Orthorhombic La2CuSi from first principles

This crystal was built from La2AgSi (Pmmm) by replacing Ag by Cu.

How was it computed?
We optimised the atoms and lattice with plane-wave r2SCAN in our DFT code, keeping the symmetry. For comparison we relaxed it with the hybrid HSE06 (our DFT code).

Computing times, on virtual CPUs of a shared AMD EPYC server
Method | k-points | One run
r2SCAN (our DFT code) | 11×10×5 | 48 s on 1 CPU
MS-B86bl (VASP) | 11×10×5 | not given
r2SCAN+SOC (our DFT code) | 11×10×5 | 71 s on 1 CPU
HSE06 (our DFT code) | 9×8×4 | 57 s on 2 CPUs
One run is the wall time to compute the 4-atom cell from scratch, at fixed geometry with those k-points, plus any analysis of its bands, orbitals and charges, which differs between methods.

A machine-learned potential finds that this structure, once disturbed, distorts and gains at least 32 meV per atom. The plasma energy is the unscreened one, from the bands' slopes on the Fermi surface, which was sampled on a fine grid of its own, and not on the k-mesh. It is not the plasmon's energy, which is shifted by transitions between bands. Among metals that have been measured, Drude fits to optical data mostly come within 10% of such values for simple and noble metals. They are up to about 40% lower for transition metals and their compounds, and lower still for strongly correlated ones. The mean over directions is a root mean square. The product ρλ of resistivity and mean free path follows from the Fermi surface alone, which was sampled on a fine grid of its own, and not on the k-mesh. It assumes one mean free path λ for all electrons, and gives neither ρ nor λ by itself. The smaller it is, the less resistivity a thin film's or wire's surfaces add. As a guide to real films it is rough: among metals that have been measured, fits to resistivity against thickness match it for some, and are larger for most, at times tenfold. The mean over directions is a harmonic one. HSE06 tends to make a metal's bands too wide and its moments too large, so a GGA is often nearer to measurement.

Where are the atoms?
data_La2CuSi
_symmetry_space_group_name_H-M 'Pmmm'
_symmetry_Int_Tables_number 47
_cell_length_a 3.503
_cell_length_b 3.905
_cell_length_c 7.302
_cell_angle_alpha 90
_cell_angle_beta 90
_cell_angle_gamma 90
loop_
_atom_site_label
_atom_site_fract_x
_atom_site_fract_y
_atom_site_fract_z
Si1 0.5 0.5 0.5
Cu1 0.5 0.5 0
La1 0 0 0.2564

What is known of its stability?
At 0 K, PBEsol in our DFT code finds no imaginary vibration at the zone centre, though the machine-learned potential MACE-MPA-0 finds a vibration that is very soft or unstable.

What does the calculation predict?
Property | r2SCAN | HSE06
Formation energy (eV/atom) | −0.351 | −0.379
Volume per atom (Å³) | 24.97 | 25.19
Drude plasma energy (mean over directions), in eV | 3.65 | n/a
Resistivity times mean free path, ρλ (mean over directions), in 10⁻¹⁶ Ω m² | 19.6 | n/a

It has no band gap in r2SCAN, and the states at the Fermi level are mainly La d. It has none in HSE06 either.